Relaxed structures: SnS

Hydrostatic pressure was applied to SnS. The atoms and the lattice relaxed at each pressure.

SnS (Fm-3m), unstable to distortion according to a learned potential, relaxed in r2SCAN (VASP):
{"group": "Fm-3m", "cell": {"a": 5.811}, "sites": [["S", "4b", 0, 0, 0.5], ["Sn", "4a", 0, 0, 0]]}

SnS (Fm-3m), unstable to distortion according to a learned potential, relaxed in vdW-DF2 (VASP):
{"group": "Fm-3m", "cell": {"a": 6.052}, "sites": [["S", "4b", 0, 0, 0.5], ["Sn", "4a", 0, 0, 0]]}

SnS (Fm-3m), unstable to distortion according to a learned potential, relaxed in revTPSS (VASP):
{"group": "Fm-3m", "cell": {"a": 5.791}, "sites": [["S", "4b", 0, 0, 0.5], ["Sn", "4a", 0, 0, 0]]}

SnS (Fm-3m), unstable to distortion according to a learned potential, relaxed in HSE06 (VASP):
{"group": "Fm-3m", "cell": {"a": 5.795}, "sites": [["S", "4b", 0, 0, 0.5], ["Sn", "4a", 0, 0, 0]]}

SnS (Fm-3m), unstable to distortion according to a learned potential, relaxed in LC-ωPBE (VASP):
{"group": "Fm-3m", "cell": {"a": 5.737}, "sites": [["S", "4b", 0, 0, 0.5], ["Sn", "4a", 0, 0, 0]]}

SnS (Fm-3m), at 1.5 GPa, relaxed in r2SCAN (VASP):
{"group": "Fm-3m", "cell": {"a": 5.764}, "sites": [["S", "4b", 0, 0, 0.5], ["Sn", "4a", 0, 0, 0]]}

SnS (Fm-3m), at 1.5 GPa, relaxed in vdW-DF2 (VASP):
{"group": "Fm-3m", "cell": {"a": 5.989}, "sites": [["S", "4b", 0, 0, 0.5], ["Sn", "4a", 0, 0, 0]]}

SnS (Fm-3m), at 1.5 GPa, relaxed in LDA (GPAW):
{"group": "Fm-3m", "cell": {"a": 5.646}, "sites": [["S", "4b", 0, 0, 0.5], ["Sn", "4a", 0, 0, 0]]}

SnS (Fm-3m), at 1.5 GPa, relaxed in revTPSS (VASP):
{"group": "Fm-3m", "cell": {"a": 5.744}, "sites": [["S", "4b", 0, 0, 0.5], ["Sn", "4a", 0, 0, 0]]}

SnS (Fm-3m), at 1.5 GPa, relaxed in HSE06 (VASP):
{"group": "Fm-3m", "cell": {"a": 5.748}, "sites": [["S", "4b", 0, 0, 0.5], ["Sn", "4a", 0, 0, 0]]}

SnS (Fm-3m), at 1.5 GPa, relaxed in LC-ωPBE (VASP):
{"group": "Fm-3m", "cell": {"a": 5.696}, "sites": [["S", "4b", 0, 0, 0.5], ["Sn", "4a", 0, 0, 0]]}

SnS (Fm-3m), at 3 GPa, relaxed in r2SCAN (VASP):
{"group": "Fm-3m", "cell": {"a": 5.721}, "sites": [["S", "4b", 0, 0, 0.5], ["Sn", "4a", 0, 0, 0]]}

SnS (Fm-3m), at 3 GPa, relaxed in PBEsol (VASP):
{"group": "Fm-3m", "cell": {"a": 5.66}, "sites": [["S", "4b", 0, 0, 0.5], ["Sn", "4a", 0, 0, 0]]}

SnS (Fm-3m), at 3 GPa, relaxed in vdW-DF2 (VASP):
{"group": "Fm-3m", "cell": {"a": 5.935}, "sites": [["S", "4b", 0, 0, 0.5], ["Sn", "4a", 0, 0, 0]]}

SnS (Fm-3m), at 3 GPa, relaxed in LDA (GPAW):
{"group": "Fm-3m", "cell": {"a": 5.608}, "sites": [["S", "4b", 0, 0, 0.5], ["Sn", "4a", 0, 0, 0]]}

SnS (Fm-3m), at 3 GPa, relaxed in revTPSS (VASP):
{"group": "Fm-3m", "cell": {"a": 5.702}, "sites": [["S", "4b", 0, 0, 0.5], ["Sn", "4a", 0, 0, 0]]}

SnS (Fm-3m), at 3 GPa, relaxed in HSE06 (VASP):
{"group": "Fm-3m", "cell": {"a": 5.706}, "sites": [["S", "4b", 0, 0, 0.5], ["Sn", "4a", 0, 0, 0]]}

SnS (Fm-3m), at 3 GPa, relaxed in LC-ωPBE (VASP):
{"group": "Fm-3m", "cell": {"a": 5.659}, "sites": [["S", "4b", 0, 0, 0.5], ["Sn", "4a", 0, 0, 0]]}

SnS (Fm-3m), at 4.5 GPa, relaxed in r2SCAN (VASP):
{"group": "Fm-3m", "cell": {"a": 5.683}, "sites": [["S", "4b", 0, 0, 0.5], ["Sn", "4a", 0, 0, 0]]}

SnS (Fm-3m), at 4.5 GPa, relaxed in PBEsol (VASP):
{"group": "Fm-3m", "cell": {"a": 5.623}, "sites": [["S", "4b", 0, 0, 0.5], ["Sn", "4a", 0, 0, 0]]}

SnS (Fm-3m), at 4.5 GPa, relaxed in vdW-DF2 (VASP):
{"group": "Fm-3m", "cell": {"a": 5.887}, "sites": [["S", "4b", 0, 0, 0.5], ["Sn", "4a", 0, 0, 0]]}

SnS (Fm-3m), at 4.5 GPa, relaxed in LDA (GPAW):
{"group": "Fm-3m", "cell": {"a": 5.574}, "sites": [["S", "4b", 0, 0, 0.5], ["Sn", "4a", 0, 0, 0]]}

SnS (Fm-3m), at 4.5 GPa, relaxed in revTPSS (VASP):
{"group": "Fm-3m", "cell": {"a": 5.663}, "sites": [["S", "4b", 0, 0, 0.5], ["Sn", "4a", 0, 0, 0]]}

SnS (Fm-3m), at 4.5 GPa, relaxed in HSE06 (VASP):
{"group": "Fm-3m", "cell": {"a": 5.667}, "sites": [["S", "4b", 0, 0, 0.5], ["Sn", "4a", 0, 0, 0]]}

SnS (Fm-3m), at 4.5 GPa, relaxed in LC-ωPBE (VASP):
{"group": "Fm-3m", "cell": {"a": 5.624}, "sites": [["S", "4b", 0, 0, 0.5], ["Sn", "4a", 0, 0, 0]]}
